Crystal record: TaRh7 (Fm-3m)

This crystal was modelled from NbRh7 (Fm-3m) by replacing Nb by Ta.

Method
Structure relaxed by r2SCAN in our DFT code. Relaxed separately: the hybrid HSE06 (our DFT code) and PBEsol (our DFT code).

Computing times, on virtual CPUs of a shared AMD EPYC server
Method | k-points | One run
r2SCAN (our DFT code) | 9×9×9 | 39 s on 1 CPU
PBEsol (our DFT code) | 9×9×9 | 21 s on 1 CPU
SCAN (VASP) | 9×9×9 | not given
OFR2 (VASP) | 9×9×9 | not given
HSE06 (our DFT code) | 7×7×7 | 45 s on 6 CPUs
One run is the wall time to compute the 8-atom cell from scratch, at fixed geometry with those k-points, plus any analysis of its bands, orbitals and charges, which differs between methods.

The resistivity is only the part that phonons cause in a perfect, ordered crystal, by the Boltzmann equation with harmonic phonons and no thermal expansion. In tests, half of 74 compounds measured 1.1 to 2 times r2SCAN's value, or 1.2 to 2.1 times PBEsol's, in part from their defects. A quarter measured more, carbides often several times as much, and a few about a third less than was computed. Spin-orbit coupling is left out, and can matter with Ta: in tests with Ta, W, Re, Ir and Pt, leaving it out put the resistivity 4 to 36% low. HSE06 tends to make a metal's bands too wide and its moments too large, so a GGA is often nearer to measurement. The density of states is a broadened average over interpolated bands, and can be 20% or more from the value at the Fermi level itself.

Structure
Cubic, Fm-3m (No. 225), with a = 7.669 Å
Ta 4a (0, 0, 0)
Rh 4b (0, 0, 1/2), 24d (0, 1/4, 1/4)

Properties
Formation energy (eV/atom): r2SCAN gives −0.291, HSE06 gives −0.349, PBEsol gives −0.281
Volume per atom (Å³): r2SCAN gives 14.09, HSE06 gives 13.90, PBEsol gives 13.89
Resistivity from phonons at 300 K (mean over directions), in μΩ cm: r2SCAN gives 11.5, PBEsol gives 11.4
Bulk modulus (GPa): HSE06 gives 291, PBEsol gives 292
Density of states at E_F (states/eV per atom): r2SCAN gives 0.95, HSE06 gives 0.78, PBEsol gives 0.97
Shear modulus (GPa): HSE06 gives 171, PBEsol gives 164

It has no band gap in r2SCAN, and the states at the Fermi level are mainly Rh d. It has none in HSE06 either. The tight-binding model GFN1-xTB has no result, as it failed a test of convergence.

Stability
At 0 K, r2SCAN finds no imaginary vibration in a supercell of 64 atoms.